NbIrCoAl (F-43m)

This crystal was built from HfIrCoAl (F-43m) by replacing Hf by Nb.

Method
Our DFT code relaxed the cell in r2SCAN, with our DFT code's soft PAW datasets, plane waves to 500 eV, Gaussian smearing of 0.1 eV. That geometry also served for optB86b-vdW+SOC (VASP). A copy was also relaxed with PBEsol (our DFT code).

Computing times, on virtual CPUs of a shared AMD EPYC server
Method | k-points | One run
r2SCAN (our DFT code) | 10×10×10 | 48 s on 1 CPU
r2SCAN (VASP) | 10×10×10 | not given
PBEsol (our DFT code) | 10×10×10 | 49 s on 1 CPU
optB86b-vdW+SOC (VASP) | 10×10×10 | not given
r2SCAN-L (VASP) | 10×10×10 | not given
TPSS (VASP) | 10×10×10 | not given
MN12-SX (VASP) | 8×8×8 | not given
HSE06 (our DFT code) | 8×8×8 | 56 s on 4 CPUs
PBEsol+DMFT (w2dynamics) | 18×18×18 | not given
One run is the wall time to compute the 4-atom cell from scratch, at fixed geometry with those k-points, plus any analysis of its bands, orbitals and charges, which differs between methods. MN12-SX (VASP) takes its exact exchange from every second k-point along each axis. DMFT's k-points and times are for primitive cells, which can have fewer atoms, and one run covers its bands and all the iterations of its loop.

r2SCAN tends to overstate a metal's moments. The density of states is a broadened average over interpolated bands, and can be 20% or more from the value at the Fermi level itself. Bulk NbIrCoAl was computed with parallel spins. At its relaxed geometry under PBEsol, the lower of two antiparallel starts ends within 15 meV per magnetic atom, so the true order is left open. A review of the runs doubts the spin moment per atom from LDA (GPAW), as the smearing may have much effect on the result.

Structure
{"space_group": "F-43m (No. 216)", "abc_angstrom": [6.128, 6.128, 6.128], "angles": [90, 90, 90], "sites": [["Al", "4b", 0, 0, 0.5], ["Co", "4c", 0.25, 0.25, 0.25], ["Nb", "4a", 0, 0, 0], ["Ir", "4d", 0.25, 0.25, 0.75]]}

Properties
Property | r2SCAN | PBEsol | optB86b-vdW+SOC
Formation energy (eV/atom) | −0.684 | −0.531 | n/a
Spin moment per atom (μB) | 0.50 | 0.49 | 0.49
Volume per atom (Å³) | 14.38 | 14.09 | n/a
Bulk modulus (GPa) | n/a | 228 | n/a
Density of states at E_F (states/eV per atom) | 0.16 | 0.32 | 0.32

It has no band gap in r2SCAN, and the states at the Fermi level are mainly Nb d and Co d. LDA in the program GPAW disagrees on the density of states at E_F, giving 0.76 states/eV per atom. The hybrid HSE06 in our DFT code disagrees on the formation energy, giving −0.880 eV/atom. Dynamical mean-field theory (PBEsol+DMFT in w2dynamics; U = 7.3 eV and J = 0.88 eV on Co d; U = 3 eV and J = 0.48 eV on Nb d) describes the paramagnet at 600 K. Such results depend on U and J. The paramagnet is a bad metal, in which d electrons of Co scatter too strongly to form quasiparticles, so it has no mass enhancement. It has unscreened d moments of up to 1.5 μB.

Stability
At 0 K, r2SCAN finds no imaginary vibration at the zone centre.